Relaxed structures: Hf8Ni4As3P

Biaxial strain was applied to Hf8Ni4As3P in the (001) plane. Positive strain is tensile. Indices refer to the conventional cell of the ordered crystal (Cm). The atoms and the rest of the lattice relaxed, so that the only stress is the imposed one.

Hf8Ni4As3P (Cm), -0.75% biaxial strain in the (001) plane, relaxed in r2SCAN:
{"group": "Cm", "cell": {"a": 10.381, "b": 7.208, "c": 7.63, "beta": 110.92}, "sites": [["As", "2a", 0.0466, 0.5, 0.7078], ["As", "4b", 0.2036, 0.2513, 0.2916], ["Hf", "2a", 0.266, 0, 0.5802], ["Hf", "2a", 0.2722, 0.5, 0.0638], ["Hf", "2a", 0.2726, 0.5, 0.5833], ["Hf", "2a", 0.2726, 0, 0.0646], ["Hf", "4b", 0.4782, 0.2549, 0.9302], ["Hf", "4b", 0.4835, 0.2559, 0.4254], ["Ni", "2a", 0.0427, 0.5, 0.2033], ["Ni", "2a", 0.045, 0, 0.2048], ["Ni", "4b", 0.2013, 0.2444, 0.7939], ["P", "2a", 0.0491, 0, 0.71]]}

Hf8Ni4As3P (Cm), -0.75% biaxial strain in the (001) plane, relaxed in PBEsol:
{"group": "Cm", "cell": {"a": 10.333, "b": 7.188, "c": 7.531, "beta": 110.69}, "sites": [["As", "2a", 0.2031, 0, 0.2919], ["As", "4b", 0.0467, 0.2485, 0.7087], ["Hf", "2a", 0.4763, 0.5, 0.4159], ["Hf", "2a", 0.477, 0, 0.935], ["Hf", "2a", 0.4773, 0.5, 0.936], ["Hf", "2a", 0.4829, 0, 0.4194], ["Hf", "4b", 0.2677, 0.256, 0.5753], ["Hf", "4b", 0.2723, 0.2553, 0.0701], ["Ni", "2a", 0.2035, 0.5, 0.7945], ["Ni", "2a", 0.2063, 0, 0.7961], ["Ni", "4b", 0.0498, 0.2554, 0.2068], ["P", "2a", 0.2006, 0.5, 0.2895]]}

Hf8Ni4As3P (Cm), +0.75% biaxial strain in the (001) plane, relaxed in r2SCAN:
{"group": "Cm", "cell": {"a": 10.538, "b": 7.317, "c": 7.552, "beta": 111.39}, "sites": [["As", "2a", 0.2031, 0, 0.2918], ["As", "4b", 0.0469, 0.2486, 0.7092], ["Hf", "2a", 0.4765, 0, 0.9351], ["Hf", "2a", 0.4767, 0.5, 0.9359], ["Hf", "2a", 0.4772, 0.5, 0.4158], ["Hf", "2a", 0.484, 0, 0.4185], ["Hf", "4b", 0.2669, 0.2567, 0.5758], ["Hf", "4b", 0.2724, 0.2556, 0.0702], ["Ni", "2a", 0.2033, 0.5, 0.7939], ["Ni", "2a", 0.2063, 0, 0.7963], ["Ni", "4b", 0.0501, 0.2555, 0.2067], ["P", "2a", 0.2004, 0.5, 0.2891]]}

Hf8Ni4As3P (Cm), +0.75% biaxial strain in the (001) plane, relaxed in PBEsol:
{"group": "Cm", "cell": {"a": 10.489, "b": 7.297, "c": 7.448, "beta": 111.19}, "sites": [["As", "2a", 0.0473, 0.5, 0.7086], ["As", "4b", 0.2026, 0.2516, 0.2905], ["Hf", "2a", 0.2672, 0, 0.582], ["Hf", "2a", 0.2738, 0.5, 0.0646], ["Hf", "2a", 0.274, 0, 0.0656], ["Hf", "2a", 0.2741, 0.5, 0.585], ["Hf", "4b", 0.477, 0.2559, 0.9293], ["Hf", "4b", 0.4819, 0.2567, 0.4234], ["Ni", "2a", 0.0448, 0.5, 0.2042], ["Ni", "2a", 0.0482, 0, 0.2065], ["Ni", "4b", 0.1987, 0.2447, 0.7928], ["P", "2a", 0.0502, 0, 0.7114]]}

Hf8Ni4As3P (Cm), +1.5% biaxial strain in the (001) plane, relaxed in r2SCAN:
{"group": "Cm", "cell": {"a": 10.616, "b": 7.371, "c": 7.513, "beta": 111.63}, "sites": [["As", "2a", 0.2027, 0, 0.2914], ["As", "4b", 0.0473, 0.2486, 0.7096], ["Hf", "2a", 0.476, 0, 0.935], ["Hf", "2a", 0.4761, 0.5, 0.9353], ["Hf", "2a", 0.477, 0.5, 0.4158], ["Hf", "2a", 0.484, 0, 0.4178], ["Hf", "4b", 0.267, 0.2571, 0.5763], ["Hf", "4b", 0.2728, 0.256, 0.0706], ["Ni", "2a", 0.2025, 0.5, 0.7933], ["Ni", "2a", 0.206, 0, 0.7963], ["Ni", "4b", 0.0507, 0.2554, 0.2068], ["P", "2a", 0.2, 0.5, 0.2887]]}

Hf8Ni4As3P (Cm), +1.5% biaxial strain in the (001) plane, relaxed in PBEsol:
{"group": "Cm", "cell": {"a": 10.567, "b": 7.351, "c": 7.406, "beta": 111.43}, "sites": [["As", "2a", 0.0476, 0.5, 0.7088], ["As", "4b", 0.2023, 0.2515, 0.2901], ["Hf", "2a", 0.2673, 0, 0.5828], ["Hf", "2a", 0.2743, 0.5, 0.5853], ["Hf", "2a", 0.2743, 0.5, 0.0653], ["Hf", "2a", 0.2744, 0, 0.066], ["Hf", "4b", 0.4765, 0.2563, 0.9289], ["Hf", "4b", 0.4817, 0.2571, 0.4227], ["Ni", "2a", 0.0453, 0.5, 0.2042], ["Ni", "2a", 0.0491, 0, 0.2069], ["Ni", "4b", 0.198, 0.2448, 0.7927], ["P", "2a", 0.0506, 0, 0.7118]]}

Hf8Ni4As3P (Cm), +1.5% biaxial strain in the (001) plane, other dimensions held, relaxed in r2SCAN:
{"group": "Cm", "cell": {"a": 10.616, "b": 7.371, "c": 7.606, "beta": 111.44}, "sites": [["As", "2a", 0.2032, 0, 0.2919], ["As", "4b", 0.0468, 0.2485, 0.7091], ["Hf", "2a", 0.4766, 0, 0.9359], ["Hf", "2a", 0.4769, 0.5, 0.9365], ["Hf", "2a", 0.4775, 0.5, 0.4156], ["Hf", "2a", 0.4846, 0, 0.4182], ["Hf", "4b", 0.2664, 0.257, 0.5758], ["Hf", "4b", 0.2721, 0.2558, 0.0697], ["Ni", "2a", 0.2031, 0.5, 0.7936], ["Ni", "2a", 0.2063, 0, 0.7962], ["Ni", "4b", 0.0503, 0.2556, 0.2068], ["P", "2a", 0.2005, 0.5, 0.2892]]}

Hf8Ni4As3P (Cm), +1.5% biaxial strain in the (001) plane, other dimensions held, relaxed in PBEsol:
{"group": "Cm", "cell": {"a": 10.567, "b": 7.351, "c": 7.504, "beta": 111.22}, "sites": [["As", "2a", 0.0473, 0.5, 0.7085], ["As", "4b", 0.2027, 0.2516, 0.2906], ["Hf", "2a", 0.2667, 0, 0.5823], ["Hf", "2a", 0.2736, 0.5, 0.0641], ["Hf", "2a", 0.2738, 0, 0.0648], ["Hf", "2a", 0.2738, 0.5, 0.5851], ["Hf", "4b", 0.4773, 0.2563, 0.9297], ["Hf", "4b", 0.4823, 0.257, 0.4234], ["Ni", "2a", 0.0448, 0.5, 0.2042], ["Ni", "2a", 0.0484, 0, 0.2068], ["Ni", "4b", 0.1985, 0.2446, 0.7927], ["P", "2a", 0.0501, 0, 0.7113]]}
